Relaxed structures: Zr5GaSn3

In Zr5GaSn3, one Zr atom in 20 (8-fold site) was replaced by Ti, Hf or Ta. All runs used one cell of 36 atoms, in which the atoms and the lattice relaxed.

Zr5GaSn3 (P63/mcm), relaxed in r2SCAN:
{"group": "P6_3/mcm", "cell": {"a": 8.697, "c": 5.889}, "sites": [["Ga", "2b", 0, 0, 0], ["Sn", "6g", 0, 0.3889, 0.75], ["Zr", "4d", "1/3", "2/3", 0], ["Zr", "6g", 0, 0.265, 0.25]]}

Zr5GaSn3 (P63/mcm), relaxed in PBEsol:
{"group": "P6_3/mcm", "cell": {"a": 8.615, "c": 5.823}, "sites": [["Ga", "2b", 0, 0, 0], ["Sn", "6g", 0, 0.3877, 0.75], ["Zr", "4d", "1/3", "2/3", 0], ["Zr", "6g", 0, 0.2667, 0.25]]}

Zr5GaSn3 (P63/mcm), relaxed in r2SCAN+SOC:
{"group": "P6_3/mcm", "cell": {"a": 8.695, "c": 5.889}, "sites": [["Ga", "2b", 0, 0, 0], ["Sn", "6g", 0, 0.3889, 0.25], ["Zr", "4d", "1/3", "2/3", 0], ["Zr", "6g", 0, 0.2651, 0.75]]}

Zr5GaSn3 (P63/mcm), relaxed in HSE06:
{"group": "P6_3/mcm", "cell": {"a": 8.67, "c": 5.871}, "sites": [["Ga", "2b", 0, 0, 0], ["Sn", "6g", 0, 0.389, 0.75], ["Zr", "4d", "1/3", "2/3", 0], ["Zr", "6g", 0, 0.2657, 0.25]]}

Zr5GaSn3 (P63/mcm), relaxed in HSEsol:
{"group": "P6_3/mcm", "cell": {"a": 8.602, "c": 5.821}, "sites": [["Ga", "2b", 0, 0, 0], ["Sn", "6g", 0, 0.3887, 0.75], ["Zr", "4d", "1/3", "2/3", 0], ["Zr", "6g", 0, 0.266, 0.25]]}

Ti substituting for Zr (8-fold site) in Zr5GaSn3 (P63/mcm), 1 in 20, relaxed in r2SCAN:
{"group": "P312", "cell": {"a": 8.68, "c": 11.741}, "sites": [["Ga", "1a", 0, 0, 0], ["Ga", "1b", 0, 0, 0.5], ["Ga", "2g", 0, 0, 0.2503], ["Sn", "6l", 0.0007, 0.3892, 0.3746], ["Sn", "6l", 0.0035, 0.392, 0.8779], ["Ti", "1c", "1/3", "2/3", 0], ["Zr", "1d", "1/3", "2/3", 0.5], ["Zr", "1e", "2/3", "1/3", 0], ["Zr", "1f", "2/3", "1/3", 0.5], ["Zr", "2h", "1/3", "2/3", 0.2464], ["Zr", "2i", "2/3", "1/3", 0.2492], ["Zr", "6l", 0.265, 0.0008, 0.1255], ["Zr", "6l", 0.2656, 0, 0.6255]]}

Ti substituting for Zr (8-fold site) in Zr5GaSn3 (P63/mcm), 1 in 20, relaxed in PBEsol:
{"group": "P312", "cell": {"a": 8.599, "c": 11.608}, "sites": [["Ga", "1a", 0, 0, 0], ["Ga", "1b", 0, 0, 0.5], ["Ga", "2g", 0, 0, 0.2503], ["Sn", "6l", 0.0006, 0.3879, 0.3747], ["Sn", "6l", 0.0036, 0.3908, 0.8778], ["Ti", "1c", "1/3", "2/3", 0], ["Zr", "1d", "1/3", "2/3", 0.5], ["Zr", "1e", "2/3", "1/3", 0], ["Zr", "1f", "2/3", "1/3", 0.5], ["Zr", "2h", "1/3", "2/3", 0.2467], ["Zr", "2i", "2/3", "1/3", 0.2492], ["Zr", "6l", 0.2666, 0.0009, 0.1257], ["Zr", "6l", 0.2672, 0, 0.6257]]}

Ti substituting for Zr (8-fold site) in Zr5GaSn3 (P63/mcm), 1 in 20, relaxed in HSE06:
{"group": "P312", "cell": {"a": 8.654, "c": 11.7}, "sites": [["Ga", "1a", 0, 0, 0], ["Ga", "1b", 0, 0, 0.5], ["Ga", "2g", 0, 0, 0.2502], ["Sn", "6l", 0.0008, 0.3894, 0.3745], ["Sn", "6l", 0.0032, 0.3918, 0.8777], ["Ti", "1c", "1/3", "2/3", 0], ["Zr", "1d", "1/3", "2/3", 0.5], ["Zr", "1e", "2/3", "1/3", 0], ["Zr", "1f", "2/3", "1/3", 0.5], ["Zr", "2h", "1/3", "2/3", 0.2457], ["Zr", "2i", "2/3", "1/3", 0.2492], ["Zr", "6l", 0.2656, 0.0006, 0.1254], ["Zr", "6l", 0.2662, 0.0001, 0.6254]]}

Ti substituting for Zr (8-fold site) in Zr5GaSn3 (P63/mcm), 1 in 20, relaxed in HSEsol:
{"group": "P312", "cell": {"a": 8.585, "c": 11.601}, "sites": [["Ga", "1a", 0, 0, 0], ["Ga", "1b", 0, 0, 0.5], ["Ga", "2g", 0, 0, 0.2502], ["Sn", "6l", 0.0008, 0.389, 0.3746], ["Sn", "6l", 0.0034, 0.3916, 0.8778], ["Ti", "1c", "1/3", "2/3", 0], ["Zr", "1d", "1/3", "2/3", 0.5], ["Zr", "1e", "2/3", "1/3", 0], ["Zr", "1f", "2/3", "1/3", 0.5], ["Zr", "2h", "1/3", "2/3", 0.2459], ["Zr", "2i", "2/3", "1/3", 0.2491], ["Zr", "6l", 0.2658, 0.0007, 0.1255], ["Zr", "6l", 0.2665, 0, 0.6255]]}

Hf substituting for Zr (8-fold site) in Zr5GaSn3 (P63/mcm), 1 in 20, relaxed in r2SCAN:
{"group": "P312", "cell": {"a": 8.691, "c": 11.774}, "sites": [["Ga", "1a", 0, 0, 0], ["Ga", "1b", 0, 0, 0.5], ["Ga", "2g", 0, 0, 0.2499], ["Hf", "1c", "1/3", "2/3", 0], ["Sn", "6l", 0.0001, 0.3889, 0.3751], ["Sn", "6l", 0.0006, 0.3895, 0.8755], ["Zr", "1d", "1/3", "2/3", 0.5], ["Zr", "1e", "2/3", "1/3", 0], ["Zr", "1f", "2/3", "1/3", 0.5], ["Zr", "2h", "1/3", "2/3", 0.2498], ["Zr", "2i", "2/3", "1/3", 0.2499], ["Zr", "6l", 0, 0.2651, 0.6252], ["Zr", "6l", 0.0001, 0.2651, 0.1249]]}

Hf substituting for Zr (8-fold site) in Zr5GaSn3 (P63/mcm), 1 in 20, relaxed in PBEsol:
{"group": "P312", "cell": {"a": 8.611, "c": 11.641}, "sites": [["Ga", "1a", 0, 0, 0], ["Ga", "1b", 0, 0, 0.5], ["Ga", "2g", 0, 0, 0.2499], ["Hf", "1c", "1/3", "2/3", 0], ["Sn", "6l", 0.0001, 0.3877, 0.3751], ["Sn", "6l", 0.0005, 0.3881, 0.8753], ["Zr", "1d", "1/3", "2/3", 0.5], ["Zr", "1e", "2/3", "1/3", 0], ["Zr", "1f", "2/3", "1/3", 0.5], ["Zr", "2h", "1/3", "2/3", 0.2499], ["Zr", "2i", "2/3", "1/3", 0.25], ["Zr", "6l", 0, 0.2667, 0.6252], ["Zr", "6l", 0.0001, 0.2667, 0.125]]}

Hf substituting for Zr (8-fold site) in Zr5GaSn3 (P63/mcm), 1 in 20, relaxed in HSE06:
{"group": "P312", "cell": {"a": 8.667, "c": 11.738}, "sites": [["Ga", "1a", 0, 0, 0], ["Ga", "1b", 0, 0, 0.5], ["Ga", "2g", 0, 0, 0.2499], ["Hf", "1c", "1/3", "2/3", 0], ["Sn", "6l", 0.0001, 0.389, 0.3751], ["Sn", "6l", 0.0003, 0.3894, 0.8753], ["Zr", "1d", "1/3", "2/3", 0.5], ["Zr", "1e", "2/3", "1/3", 0], ["Zr", "1f", "2/3", "1/3", 0.5], ["Zr", "2h", "1/3", "2/3", 0.2501], ["Zr", "2i", "2/3", "1/3", 0.25], ["Zr", "6l", 0.0001, 0.2657, 0.125], ["Zr", "6l", 0.2657, 0, 0.6252]]}

Hf substituting for Zr (8-fold site) in Zr5GaSn3 (P63/mcm), 1 in 20, relaxed in HSEsol:
{"group": "P312", "cell": {"a": 8.598, "c": 11.637}, "sites": [["Ga", "1a", 0, 0, 0], ["Ga", "1b", 0, 0, 0.5], ["Ga", "2g", 0, 0, 0.2499], ["Hf", "1c", "1/3", "2/3", 0], ["Sn", "6l", 0.0001, 0.3886, 0.3751], ["Sn", "6l", 0.0004, 0.3891, 0.8753], ["Zr", "1d", "1/3", "2/3", 0.5], ["Zr", "1e", "2/3", "1/3", 0], ["Zr", "1f", "2/3", "1/3", 0.5], ["Zr", "2h", "1/3", "2/3", 0.25], ["Zr", "2i", "2/3", "1/3", 0.25], ["Zr", "6l", 0, 0.266, 0.6252], ["Zr", "6l", 0.0001, 0.266, 0.125]]}

Ta substituting for Zr (8-fold site) in Zr5GaSn3 (P63/mcm), 1 in 20, relaxed in r2SCAN:
{"group": "P312", "cell": {"a": 8.675, "c": 11.74}, "sites": [["Ga", "1a", 0, 0, 0], ["Ga", "1b", 0, 0, 0.5], ["Ga", "2g", 0, 0, 0.2496], ["Sn", "6l", 0.0006, 0.3892, 0.3744], ["Sn", "6l", 0.0021, 0.3908, 0.8775], ["Ta", "1c", "1/3", "2/3", 0], ["Zr", "1d", "1/3", "2/3", 0.5], ["Zr", "1e", "2/3", "1/3", 0], ["Zr", "1f", "2/3", "1/3", 0.5], ["Zr", "2h", "1/3", "2/3", 0.2456], ["Zr", "2i", "2/3", "1/3", 0.249], ["Zr", "6l", 0.0002, 0.2656, 0.6255], ["Zr", "6l", 0.0007, 0.266, 0.1245]]}

Ta substituting for Zr (8-fold site) in Zr5GaSn3 (P63/mcm), 1 in 20, relaxed in PBEsol:
{"group": "P312", "cell": {"a": 8.595, "c": 11.611}, "sites": [["Ga", "1a", 0, 0, 0], ["Ga", "1b", 0, 0, 0.5], ["Ga", "2g", 0, 0, 0.2496], ["Sn", "6l", 0.0005, 0.3879, 0.3745], ["Sn", "6l", 0.002, 0.3895, 0.8772], ["Ta", "1c", "1/3", "2/3", 0], ["Zr", "1d", "1/3", "2/3", 0.5], ["Zr", "1e", "2/3", "1/3", 0], ["Zr", "1f", "2/3", "1/3", 0.5], ["Zr", "2h", "1/3", "2/3", 0.246], ["Zr", "2i", "2/3", "1/3", 0.249], ["Zr", "6l", 0.0002, 0.2671, 0.6255], ["Zr", "6l", 0.0006, 0.2675, 0.1246]]}

Ta substituting for Zr (8-fold site) in Zr5GaSn3 (P63/mcm), 1 in 20, relaxed in r2SCAN+SOC:
{"group": "P312", "cell": {"a": 8.674, "c": 11.735}, "sites": [["Ga", "1a", 0, 0, 0], ["Ga", "1b", 0, 0, 0.5], ["Ga", "2g", 0, 0, 0.2496], ["Sn", "6l", 0.0006, 0.3892, 0.3744], ["Sn", "6l", 0.0021, 0.3908, 0.8775], ["Ta", "1c", "1/3", "2/3", 0], ["Zr", "1d", "1/3", "2/3", 0.5], ["Zr", "1e", "2/3", "1/3", 0], ["Zr", "1f", "2/3", "1/3", 0.5], ["Zr", "2h", "1/3", "2/3", 0.2456], ["Zr", "2i", "2/3", "1/3", 0.249], ["Zr", "6l", 0.0002, 0.2656, 0.6255], ["Zr", "6l", 0.0007, 0.266, 0.1246]]}

Ta substituting for Zr (8-fold site) in Zr5GaSn3 (P63/mcm), 1 in 20, relaxed in HSE06:
{"group": "P312", "cell": {"a": 8.649, "c": 11.701}, "sites": [["Ga", "1a", 0, 0, 0], ["Ga", "1b", 0, 0, 0.5], ["Ga", "2g", 0, 0, 0.2497], ["Sn", "6l", 0.0007, 0.3892, 0.3744], ["Sn", "6l", 0.0019, 0.3906, 0.8774], ["Ta", "1c", "1/3", "2/3", 0], ["Zr", "1d", "1/3", "2/3", 0.5], ["Zr", "1e", "2/3", "1/3", 0], ["Zr", "1f", "2/3", "1/3", 0.5], ["Zr", "2h", "1/3", "2/3", 0.2455], ["Zr", "2i", "2/3", "1/3", 0.249], ["Zr", "6l", 0.0003, 0.2663, 0.6254], ["Zr", "6l", 0.0007, 0.2666, 0.1246]]}

Ta substituting for Zr (8-fold site) in Zr5GaSn3 (P63/mcm), 1 in 20, relaxed in HSEsol:
{"group": "P312", "cell": {"a": 8.58, "c": 11.606}, "sites": [["Ga", "1a", 0, 0, 0], ["Ga", "1b", 0, 0, 0.5], ["Ga", "2g", 0, 0, 0.2497], ["Sn", "6l", 0.0006, 0.3889, 0.3744], ["Sn", "6l", 0.002, 0.3904, 0.8773], ["Ta", "1c", "1/3", "2/3", 0], ["Zr", "1d", "1/3", "2/3", 0.5], ["Zr", "1e", "2/3", "1/3", 0], ["Zr", "1f", "2/3", "1/3", 0.5], ["Zr", "2h", "1/3", "2/3", 0.2458], ["Zr", "2i", "2/3", "1/3", 0.249], ["Zr", "6l", 0.0003, 0.2665, 0.6255], ["Zr", "6l", 0.0007, 0.2668, 0.1246]]}
